Relaxed structures: PtAu

In PtAu, every Au atom was replaced by Cu, Zn or Ag. Each began in the structure of PtAu, and the atoms and the lattice relaxed within its symmetry.

PtZn (R-3m), relaxed in r2SCAN (VASP):
{"group": "R-3m", "cell": {"a": 2.866, "c": 12.333}, "sites": [["Pt", "3b", 0, 0, 0.5], ["Zn", "3a", 0, 0, 0]]}

PtZn (R-3m), relaxed in PBEsol (GPAW):
{"group": "R-3m", "cell": {"a": 2.832, "c": 12.38}, "sites": [["Pt", "3b", 0, 0, 0.5], ["Zn", "3a", 0, 0, 0]]}

PtAg (R-3m), relaxed in AM05 (VASP):
{"group": "R-3m", "cell": {"a": 2.77, "c": 14.011}, "sites": [["Ag", "3a", 0, 0, 0], ["Pt", "3b", 0, 0, 0.5]]}

PtCu (R-3m), held on the lattice of PtAu, relaxed in r2SCAN (VASP):
{"group": "R-3m", "cell": {"a": 2.831, "c": 14.121}, "sites": [["Cu", "3a", 0, 0, 0], ["Pt", "3b", 0, 0, 0.5]]}

PtCu (R-3m), held on the lattice of PtAu, relaxed in PBEsol (GPAW):
{"group": "R-3m", "cell": {"a": 2.82, "c": 14.017}, "sites": [["Cu", "3a", 0, 0, 0], ["Pt", "3b", 0, 0, 0.5]]}
